Crystal record: Fe2Ni3Pt4 (Fmm2)

Fe2Ni3Pt4 was modelled from Fe5Pt4 (I4/mmm) by replacing 60% of the Fe by Ni in an ordered pattern.

The geometry is from PBEsol (VASP, 450 eV cutoff) under symmetry constraints. Single-point runs followed with r2SCAN (VASP). Values from the machine-learned potential PET-OMat-S follow a separate relaxation.

Computing times, on virtual CPUs of a shared Intel Xeon server
Method | k-points | One run
PBEsol (VASP) | 10×10×10 | not given
r2SCAN (VASP) | 10×10×10 | not given
MS-B86bl (VASP) | 10×10×10 | not given
PET-OMat-S | n/a | 1.1 s on 1 CPU
PBEsol+DMFT (w2dynamics) | 10×10×10 | 14 min on 16 CPUs
One run is the wall time to compute the 9-atom cell from scratch, at fixed geometry with those k-points, plus any analysis of its bands, orbitals and charges, which differs between methods. DMFT's k-points and times are for primitive cells, which can have fewer atoms, and one run covers its bands and all the iterations of its loop.

The density of states is a broadened average over interpolated bands, and can be 20% or more from the value at the Fermi level itself. Bulk Fe2Ni3Pt4 was computed with parallel spins. At its relaxed geometry under PBEsol, one antiparallel start ends about 40 meV per magnetic atom higher, and no other order was tried.

The crystal is orthorhombic (Fmm2). Its primitive cell in POSCAR format:
Fe2Ni3Pt4
1.0
-3.921 3.921 1.871
3.921 -3.921 1.871
3.9319 3.9319 -1.871
Fe Ni Pt
2 3 4
Direct
0.0041 0.9959 0
0.3324 0.6676 0
0.3403 0.3421 0.6824
0.6579 0.6597 0.3176
0.6637 0.3363 0
0 0.3183 0.3183
0.9981 0.6781 0.6762
0.3219 0.0019 0.3238
0.6817 0 0.6817

Property | PBEsol | PET-OMat-S | r2SCAN
Formation energy (eV/atom) | −0.153 | −0.174 | n/a
Spin moment per atom (μB) | 1.02 | n/a | 1.14
Volume per atom (Å³) | 12.82 | 13.34 | n/a
Bulk modulus (GPa) | n/a | 158 | n/a
Density of states within 0.4 eV of E_F (states/eV per atom) | 0.99 | n/a | 0.65

It has no band gap in PBEsol, and the states at the Fermi level are mainly Ni d, Pt d and Fe d. The force field EAM disagrees on the bulk modulus, giving 198 GPa. Dynamical mean-field theory (PBEsol+DMFT in w2dynamics; U = 6.6 eV and J = 0.82 eV on Fe d; U = 8.5 eV and J = 0.93 eV on Ni d) describes the paramagnet at 600 K. Such results depend on U and J. The paramagnet is a bad metal, in which d electrons of Fe scatter too strongly to form quasiparticles, so it has no mass enhancement. It has unscreened d moments of up to 2.7 μB.

At 0 K, PET-OMat-S finds no imaginary vibration in a supercell of 72 atoms. Its PBEsol energy of mixing from Fe5Pt4 and Ni5Pt4 in the I4/mmm structure is −67 meV/atom.